Relaxed structures: La2O3

One point defect at a time was put into La2O3: O vacancy (4-fold site); O vacancy (6-fold site); La interstitial. The perfect cell has 30 atoms. Its lattice was held, and the atoms relaxed.

La2O3 (P-3m1), relaxed in PBEsol (Quantum ESPRESSO):
{"group": "P-3m1", "cell": {"a": 3.902, "c": 6.032}, "sites": [["La", "2d", "1/3", "2/3", 0.7547], ["O", "1a", 0, 0, 0], ["O", "2d", "1/3", "2/3", 0.354]]}
